Ru2Rh3CoAl6 (Pmmm)

The starting structure is that of RuAl (Pm-3m), with 1/2 of the Ru replaced by Rh and 1/6 of the Ru replaced by Co in one ordered arrangement.

Method
The DFT code relaxed the cell in PBE, with the DFT code's soft PAW datasets, plane waves to 420 eV, Gaussian smearing of 0.1 eV. A copy was also relaxed with the machine-learned potential MACE-MPA-0 and r2SCAN.

Computing times, on virtual CPUs of a shared Intel Xeon (Granite Rapids) server
Method | k-points | One run
PBE | 10×8×3 | 2.3 min on 1 CPU
r2SCAN | 10×8×3 | 87 s on 1 CPU
MACE-MPA-0 | n/a | under 1 s on 1 CPU
One run is the wall time to compute the 12-atom cell from scratch, at fixed geometry with those k-points, plus any analysis of its bands, orbitals and charges, which differs between methods.

The density of states is a broadened average over interpolated bands, and can be 20% or more from the value at the Fermi level itself. The properties listed below are for a state with no moment on Co. The k-mesh alone can make changes of about 3% in the density of states, so its trend here is hardly resolved.

Structure
The crystal is orthorhombic (Pmmm). Its primitive cell in JSON:
{"lattice_angstrom": [[0.0, 2.9999, 0.0], [0.0, 0.0, 4.1985], [12.6017, 0.0, 0.0]], "species": ["Al", "Al", "Al", "Al", "Al", "Al", "Co", "Ru", "Ru", "Rh", "Rh", "Rh"], "fractional": [[0.0, 0.0, 0.0], [0.0, 0.5, 0.8358], [0.0, 0.0, 0.6674], [0.0, 0.5, 0.5], [0.0, 0.0, 0.3326], [0.0, 0.5, 0.1642], [0.5, 0.5, 0.0], [0.5, 0.5, 0.6694], [0.5, 0.5, 0.3306], [0.5, 0.0, 0.8394], [0.5, 0.0, 0.5], [0.5, 0.0, 0.1606]]}

Properties
Property | PBE | MACE-MPA-0 | r2SCAN
Formation energy (eV/atom) | −0.877 | −0.892 | −0.943
Volume per atom (Å³) | 13.23 | 13.24 | 12.92
Bulk modulus (GPa) | n/a | 199 | n/a
Density of states within 0.4 eV of E_F (states/eV per atom) | 0.33 | n/a | 0.27

It has no band gap in PBE.

Stability
At 0 K, PBE finds no imaginary vibration at the zone centre.